Relaxed structures: SiO2

Films of SiO2 with (001) faces were cut to different thicknesses. Each has the bulk's composition, and bare surfaces. The in-plane lattice was held at the bulk's, and all atoms relaxed.

The (001) surface of SiO2 (P41212), 5.2 Å film, relaxed in LDA (GPAW):
9
Lattice="4.9195 0 0 0 4.9195 0 0 0 17.3571" pbc="T T F"
O 3.328 1.359 6.772
Si 1.955 1.666 7.358
O 1.268 3.127 7.419
O 1.017 0.695 8.226
Si 0.845 4.075 8.679
O 4.224 3.903 9.131
O 1.792 3.651 9.938
Si 3.253 2.965 9.999
O 3.561 1.592 10.586
